Sr2PdCuAs4 (Amm2)

The starting structure is a calculated one from the Open Quantum Materials Database.

Structure relaxed by r2SCAN in our DFT code. Relaxed separately: PBEsol (our DFT code) and the machine-learned potential PET-OMAD-S.

Computing times, on virtual CPUs of a shared AMD EPYC server
Method | k-points | One run
r2SCAN (our DFT code) | 9×8×9 | 2.3 min on 2 CPUs
r2SCAN (VASP) | 9×8×9 | not given
PBEsol (our DFT code) | 9×8×9 | 2.2 min on 1 CPU
r2SCAN (our DFT code, second run) | 9×8×9 | 2.1 min on 2 CPUs
HSE06 (our DFT code) | 9×8×9 | 76 s on 16 CPUs
PET-OMAD-S | n/a | under 1 s on 1 CPU
One run is the wall time to compute the 8-atom cell from scratch, at fixed geometry with those k-points, plus any analysis of its bands, orbitals and charges, which differs between methods.

The density of states is a broadened average over interpolated bands, and can be 20% or more from the value at the Fermi level itself.

data_Sr2PdCuAs4
_symmetry_space_group_name_H-M 'Amm2'
_symmetry_Int_Tables_number 38
_cell_length_a 4.64
_cell_length_b 4.462
_cell_length_c 16.725
_cell_angle_alpha 90
_cell_angle_beta 90
_cell_angle_gamma 90
loop_
_atom_site_label
_atom_site_fract_x
_atom_site_fract_y
_atom_site_fract_z
Cu1 0.5 0 0.5748
As1 0 0 0.6384
As2 0 0 0.3613
As3 0.5 0 0.4292
As4 0.5 0 0.1436
Sr1 0 0 0.0001
Sr2 0.5 0 0.7881
Pd1 0 0 0.2088

Property | Method and value
Formation energy (eV/atom) | r2SCAN gives −0.800, PBEsol gives −0.732, PET-OMAD-S gives −0.730
Volume per atom (Å³) | r2SCAN gives 21.64, PBEsol gives 20.99, PET-OMAD-S gives 21.06
Bulk modulus (GPa) | PBEsol gives 76, PET-OMAD-S gives 71
Density of states at E_F (states/eV per atom) | r2SCAN gives 0.37, PBEsol gives 0.37
Shear modulus (GPa) | PBEsol gives 29, PET-OMAD-S gives 27
Debye temperature from elasticity (K) | PBEsol gives 259, PET-OMAD-S gives 247

It has no band gap in r2SCAN. It has none in HSE06 either. With 12×11×12 k-points in place of 9×8×9, r2SCAN gives a density of states at E_F of 0.40 states/eV per atom.

At 0 K, PBEsol finds no imaginary vibration at the zone centre.